Relaxed structures: Na3Li3Sb2

In Na3Li3Sb2, every Sb atom was replaced by P or Bi. Each began in the structure of Na3Li3Sb2, and the atoms and the lattice relaxed within its symmetry.

Na3Li3Bi2 (P3m1), held on the lattice of Na3Li3Sb2, relaxed in PBE (VASP):
{"group": "P3m1", "cell": {"a": 5.07, "c": 8.965}, "sites": [["Bi", "1a", 0, 0, 0.7337], ["Bi", "1c", "2/3", "1/3", 0.2325], ["Li", "1a", 0, 0, 0.4024], ["Li", "1b", "1/3", "2/3", 0.7645], ["Li", "1c", "2/3", "1/3", 0.9052], ["Na", "1a", 0, 0, 0.0762], ["Na", "1b", "1/3", "2/3", 0.3103], ["Na", "1c", "2/3", "1/3", 0.5752]]}
